Relaxed structures: IrCuAl2

Films of IrCuAl2 with (110) faces were cut to different thicknesses. Each has the bulk's composition, and bare surfaces. Indices refer to the conventional cell of the ordered crystal (Cmme). The in-plane lattice was held at the bulk's, and all atoms relaxed.

The (110) surface of IrCuAl2 (Cmme), 6.5 Å film, relaxed in r2SCAN:
12
Lattice="5.2061 0 0 0 4.7587 0 0 0 17.328" pbc="T T F"
Al 2.618 2.764 6.392
Al 0.937 0.303 6.498
Cu 5.126 2.682 6.518
Ir 3.585 0.349 6.674
Cu 0.049 1.383 8.664
Al 2.578 1.383 8.664
Ir 1.63 3.763 8.664
Al 4.283 3.763 8.664
Ir 3.585 2.418 10.654
Cu 5.126 0.085 10.81
Al 0.937 2.464 10.83
Al 2.618 0.003 10.936

The (110) surface of IrCuAl2 (Cmme), 8.7 Å film, relaxed in r2SCAN:
16
Lattice="5.2061 0 0 0 4.7587 0 0 0 19.4921" pbc="T T F"
Al 2.669 2.754 6.371
Al 0.958 0.294 6.518
Cu 5.174 2.675 6.551
Ir 3.606 0.332 6.682
Al 2.611 1.41 8.647
Cu 0.044 1.37 8.695
Al 4.306 3.74 8.692
Ir 1.657 3.769 8.689
Al 2.595 0.006 10.846
Cu 5.162 0.047 10.797
Al 0.9 2.436 10.8
Ir 3.549 2.406 10.803
Ir 1.601 1.085 12.81
Cu 0.032 3.5 12.941
Al 4.248 1.122 12.974
Al 2.537 3.422 13.121

The (110) surface of IrCuAl2 (Cmme), 10.8 Å film, relaxed in r2SCAN:
20
Lattice="5.2061 0 0 0 4.7587 0 0 0 21.6561" pbc="T T F"
Al 2.658 2.746 6.362
Al 0.932 0.282 6.524
Cu 5.159 2.664 6.569
Ir 3.577 0.322 6.692
Al 2.583 1.417 8.638
Cu 0.019 1.359 8.716
Al 4.294 3.734 8.699
Ir 1.645 3.766 8.708
Al 2.568 0.033 10.828
Cu 5.175 0.033 10.828
Al 0.887 2.413 10.828
Ir 3.532 2.413 10.828
Ir 1.645 1.059 12.948
Cu 0.019 3.467 12.94
Al 4.294 1.092 12.957
Al 2.583 3.408 13.018
Ir 3.577 4.503 14.964
Cu 5.159 2.161 15.087
Al 0.932 4.543 15.132
Al 2.658 2.079 15.294
